Relaxed structures: LaYGe3

In LaYGe3, one Y atom in 6 was replaced by Ca, Sr or Lu. All runs used one cell of 30 atoms, in which the atoms and the lattice relaxed.

LaYGe3 (C2/c), relaxed in r2SCAN:
{"group": "C2/c", "cell": {"a": 4.361, "b": 26.862, "c": 4.03, "beta": 90.02}, "sites": [["Ge", "4e", 0, 0.3128, 0.25], ["Ge", "4e", 0, 0.3745, 0.75], ["Ge", "4e", 0, 0.4724, 0.75], ["La", "4e", 0, 0.0727, 0.75], ["Y", "4e", 0, 0.2032, 0.25]]}

LaYGe3 (C2/c), relaxed in PBEsol:
{"group": "C2/c", "cell": {"a": 4.264, "b": 26.568, "c": 4.018, "beta": 90.04}, "sites": [["Ge", "4e", 0, 0.3134, 0.75], ["Ge", "4e", 0, 0.3753, 0.25], ["Ge", "4e", 0, 0.4724, 0.25], ["La", "4e", 0, 0.0736, 0.25], ["Y", "4e", 0, 0.2038, 0.75]]}

Ca substituting for Y in LaYGe3 (C2/c), 1 in 6, relaxed in r2SCAN:
30
Lattice="-4.3869 0 4.0169 4.3876 0 8.0344 2.1938 13.4689 4.0172" pbc="T T T"
La 0 1.951 1.004
Ge -2.193 0.758 3.013
Y -0.001 5.482 3.011
La 0.007 1.952 5.019
Ge 2.194 4.927 5.021
Ge -2.195 5.102 5.02
Ca 2.194 7.947 5.021
Ge 0.01 10.084 5.026
Ge -2.186 0.725 7.043
Ge 2.187 0.725 7.016
Ge -2.193 3.381 6.972
Y 0 5.466 7.03
Ge 0 8.442 7.03
La 2.192 11.497 7.017
Ge 2.194 3.381 7.088
La -0.006 1.952 9.041
Ge 2.196 5.102 9.04
Y 2.198 8.017 9.029
Ge -0.009 10.084 9.034
Ge 4.388 10.072 9.039
Ge 0.008 12.75 9.035
Ge 4.388 12.688 9.039
Ge 2.194 3.418 11.047
Y 0.001 5.482 11.049
Ge 4.365 8.447 11.044
La 2.194 11.487 11.047
Ge 0.024 8.447 11.051
Y 2.191 8.017 13.065
Ge 4.381 12.75 13.059
La 2.196 11.497 15.077

Ca substituting for Y in LaYGe3 (C2/c), 1 in 6, relaxed in PBEsol:
30
Lattice="-4.2896 0 4.0114 4.2932 0 8.0267 2.1466 13.2932 4.0133" pbc="T T T"
La 0 1.943 1.003
Ge -2.144 0.737 3.009
Y -0.002 5.422 3.008
La 0.009 1.951 5.011
Ge 2.147 4.866 5.017
Ge -2.147 5.004 5.015
Ca 2.147 7.835 5.017
Ge 0.011 9.978 5.021
Ge -2.136 0.723 7.025
Ge 2.14 0.723 7.02
Ge -2.143 3.312 6.981
Y 0.002 5.41 7.022
Ge 0.002 8.351 7.022
La 2.148 11.333 7.015
Ge 2.147 3.312 7.064
La -0.005 1.951 9.033
Ge 2.151 5.004 9.03
Y 2.154 7.893 9.019
Ge -0.007 9.978 9.023
Ge 4.294 9.973 9.03
Ge 4.294 12.546 9.03
Ge 0.009 12.57 9.026
Ge 2.149 3.337 11.036
Y 0.006 5.422 11.036
Ge 0.027 8.353 11.039
Ge 4.27 8.353 11.032
La 2.149 11.322 11.036
Ge 4.288 12.57 13.045
Y 2.143 7.893 13.052
La 2.149 11.333 15.056

Sr substituting for Y in LaYGe3 (C2/c), 1 in 6, relaxed in r2SCAN:
30
Lattice="-4.4058 0 4.0299 4.4067 0 8.0607 2.2033 13.499 4.0303" pbc="T T T"
La 0 1.947 1.008
Ge -2.203 0.816 3.023
Y -0.005 5.476 3.01
La 0.012 1.942 5.036
Ge 2.203 4.787 5.038
Ge -2.2 5.157 5.038
Sr 2.203 7.891 5.038
Ge -0.006 10.142 5.01
Ge -2.203 3.36 6.931
Ge 2.192 0.706 7.027
La 2.201 11.539 7.035
Ge -2.191 0.706 7.079
Y 0.001 5.443 7.053
Ge 0.001 8.535 7.053
Ge 2.204 3.36 7.174
Ge 0.005 12.816 9.049
La -0.01 1.942 9.07
Ge 2.201 5.157 9.068
Y 2.199 8.057 9.053
Ge 0.007 10.142 9.096
Ge 4.407 10.089 9.068
Ge 4.407 12.681 9.068
Ge 2.204 3.444 11.083
Y 0.006 5.476 11.095
Ge 0.055 8.471 11.108
Ge 4.353 8.471 11.058
La 2.204 11.519 11.083
Y 2.209 8.057 13.113
Ge 4.403 12.816 13.117
La 2.207 11.539 15.131

Sr substituting for Y in LaYGe3 (C2/c), 1 in 6, relaxed in PBEsol:
30
Lattice="-4.3106 0 4.0243 4.3141 0 8.0524 2.1571 13.315 4.0262" pbc="T T T"
La 0 1.934 1.006
Ge -2.155 0.771 3.019
Y -0.004 5.414 3.007
La 0.015 1.94 5.023
Ge 2.157 4.731 5.033
Ge -2.151 5.051 5.027
Sr 2.157 7.778 5.033
Ge -0.004 10.024 5.014
Ge -2.153 3.293 6.944
Ge 2.143 0.711 7.036
Y 0.002 5.386 7.045
Ge 0.002 8.421 7.045
La 2.159 11.37 7.035
Ge -2.138 0.711 7.054
Ge 2.157 3.293 7.145
Y 2.159 7.932 9.041
Ge 0.005 12.615 9.045
La -0.01 1.94 9.066
Ge 2.155 5.051 9.063
Ge 0.008 10.024 9.075
Ge 4.314 9.992 9.059
Ge 4.314 12.55 9.059
Ge 4.26 8.375 11.048
Ge 2.159 3.358 11.071
Y 0.008 5.414 11.083
Ge 0.058 8.375 11.094
La 2.159 11.355 11.071
Y 2.159 7.932 13.101
Ge 4.313 12.615 13.096
La 2.16 11.37 15.106

Lu substituting for Y in LaYGe3 (C2/c), 1 in 6, relaxed in r2SCAN:
30
Lattice="-4.3494 0 4.0154 4.3512 0 8.0327 2.1756 13.4457 4.0164" pbc="T T T"
La 0 1.961 1.004
Ge -2.175 0.716 3.012
Y -0.002 5.472 3.017
La -0.002 1.96 5.021
Ge -2.177 5.017 5.025
Ge 2.176 5.131 5.02
Lu 2.176 8.008 5.02
Ge 0.014 10.049 5.029
Ge -2.179 0.75 7.016
Ge 2.181 0.75 7.04
Ge 2.176 3.397 6.983
Y 0.001 5.481 7.028
Ge 0.001 8.398 7.028
La 2.176 11.471 7.031
Ge -2.174 3.397 7.073
La 0.005 1.96 9.035
Ge 2.179 5.017 9.031
Y 2.183 7.969 9.041
Ge -0.012 10.049 9.028
Ge 4.351 10.073 9.037
Ge 0.002 12.683 9.04
Ge 4.351 12.729 9.037
Ge 2.177 3.367 11.044
Y 0.004 5.472 11.039
Ge -0.019 8.403 11.031
La 2.177 11.481 11.044
Ge 4.372 8.403 11.058
Y 2.17 7.969 13.048
Ge 4.351 12.683 13.049
La 2.178 11.471 15.058

Lu substituting for Y in LaYGe3 (C2/c), 1 in 6, relaxed in PBEsol:
30
Lattice="-4.2525 0 4.0108 4.2565 0 8.0259 2.1283 13.2777 4.013" pbc="T T T"
La 0 1.956 1.003
Ge -2.126 0.718 3.008
Y -0.001 5.419 3.013
La -0.002 1.954 5.018
Ge -2.128 4.941 5.019
Ge 2.129 5.03 5.016
Lu 2.129 7.888 5.016
Ge 0.013 9.951 5.023
Ge -2.129 0.737 7.016
Ge 2.134 0.737 7.027
Ge 2.13 3.326 6.99
Y 0.002 5.425 7.021
Ge 0.002 8.31 7.021
La 2.128 11.311 7.023
Ge -2.125 3.326 7.053
La 0.007 1.954 9.025
Ge 2.132 4.941 9.024
Y 2.135 7.855 9.034
Ge -0.008 9.951 9.02
Ge 4.257 9.967 9.029
Ge 0.004 12.534 9.031
Ge 4.257 12.555 9.029
Ge 2.131 3.305 11.034
Y 0.005 5.419 11.03
Ge -0.016 8.318 11.021
Ge 4.278 8.318 11.048
La 2.131 11.316 11.034
Y 2.126 7.855 13.035
Ge 4.257 12.534 13.038
La 2.133 11.311 15.046
